Relaxed structures: SnGeSi

In SnGeSi, a fraction x of the Sn atoms was replaced by Pb. Every composition used one cell of 12 atoms with 4 of these sites, and the atoms and the lattice relaxed.

SnGeSi (C2), relaxed in PBEsol (VASP):
{"group": "C2", "cell": {"a": 7.184, "b": 12.496, "c": 4.104, "beta": 124.8}, "sites": [["Ge", "4c", 0.1184, 0.9034, 0.8684], ["Si", "4c", 0.1075, 0.2608, 0.8574], ["Sn", "4c", 0.1567, 0.5858, 0.9066]]}

SnGeSi (C2), relaxed in vdW-DF-C09 (SIESTA):
{"group": "C2", "cell": {"a": 7.258, "b": 12.616, "c": 4.146, "beta": 124.78}, "sites": [["Ge", "4c", 0.1189, 0.9036, 0.8687], ["Si", "4c", 0.1074, 0.2605, 0.8573], ["Sn", "4c", 0.1556, 0.5859, 0.9054]]}

Sn3PbGe4Si4 (P1), relaxed in vdW-DF-C09 (SIESTA):
12
Lattice="4.1358 6.033 -0.0001 4.1217 -6.0237 0.0002 -2.068 -3.0163 -6.3535" pbc="T T T"
Pb 3.085 -5.066 -5.266
Sn 1.065 -0.978 -5.26
Sn 5.128 -0.973 -5.264
Sn 3.096 0.954 -5.26
Si 3.097 -3.637 -2.99
Si 1.03 -2.363 -3.028
Si 5.157 -2.36 -3.046
Si 3.099 2.369 -3.041
Ge 5.165 -0.689 -1.283
Ge 3.091 -5.305 -1.226
Ge 1.03 -0.719 -1.223
Ge 3.096 0.725 -1.234

SnPbGe2Si2 (P1), relaxed in PBEsol (VASP):
12
Lattice="4.0348 6.0795 -0.0017 4.0232 -6.072 0.0019 -2.0175 -3.0378 -6.3439" pbc="T T T"
Pb 3.013 -5.075 -5.254
Sn 1.006 -1.054 -5.256
Sn 5.035 -1.05 -5.256
Pb 3.018 1.001 -5.256
Si 3.02 -3.664 -2.97
Si 1.005 -2.377 -3.016
Si 5.034 -2.373 -3.016
Si 3.026 2.412 -2.972
Ge 1.009 -0.698 -1.288
Ge 5.038 -0.695 -1.288
Ge 3.017 -5.343 -1.244
Ge 3.023 0.733 -1.245

SnPbGe2Si2 (P1), relaxed in vdW-DF-C09 (SIESTA):
12
Lattice="4.0756 6.1443 -0.0017 4.0691 -6.1402 0.0007 -2.0369 -3.0708 -6.4048" pbc="T T T"
Pb 3.047 -5.137 -5.306
Sn 1.016 -1.059 -5.305
Sn 5.088 -1.056 -5.306
Pb 3.05 1.005 -5.307
Si 3.055 -3.705 -3.002
Si 1.018 -2.405 -3.049
Si 5.09 -2.403 -3.05
Si 3.058 2.437 -3.003
Ge 3.053 -5.401 -1.253
Ge 1.021 -0.709 -1.299
Ge 5.094 -0.707 -1.3
Ge 3.057 0.741 -1.255

SnPb3Ge4Si4 (P1), relaxed in vdW-DF-C09 (SIESTA):
12
Lattice="3.8842 6.2544 -0.0006 3.9973 -6.3258 0.0002 -1.9418 -3.1268 -6.5052" pbc="T T T"
Sn 3.252 -5.033 -5.381
Pb 0.66 -1.375 -5.406
Pb 5.027 -0.955 -5.371
Pb 2.627 1.02 -5.394
Si 3.058 -3.789 -3.054
Si 1.018 -2.578 -2.985
Si 5.036 -2.456 -3.038
Si 2.911 2.399 -3.034
Ge 2.969 0.613 -1.407
Ge 3.099 -5.488 -1.309
Ge 0.96 -0.803 -1.348
Ge 5.02 -0.744 -1.306

PbGeSi (C2), relaxed in PBEsol (VASP):
{"group": "C2", "cell": {"a": 7.381, "b": 12.969, "c": 3.899, "beta": 121.5}, "sites": [["Ge", "4c", 0.1162, 0.1051, 0.365], ["Pb", "4c", 0.1867, 0.4142, 0.4348], ["Si", "4c", 0.1045, 0.7307, 0.3535]]}

PbGeSi (C2), relaxed in vdW-DF-C09 (SIESTA):
{"group": "C2", "cell": {"a": 7.477, "b": 13.044, "c": 3.943, "beta": 121.32}, "sites": [["Ge", "4c", 0.1164, 0.105, 0.3649], ["Pb", "4c", 0.1847, 0.4141, 0.4319], ["Si", "4c", 0.1038, 0.7309, 0.3525]]}
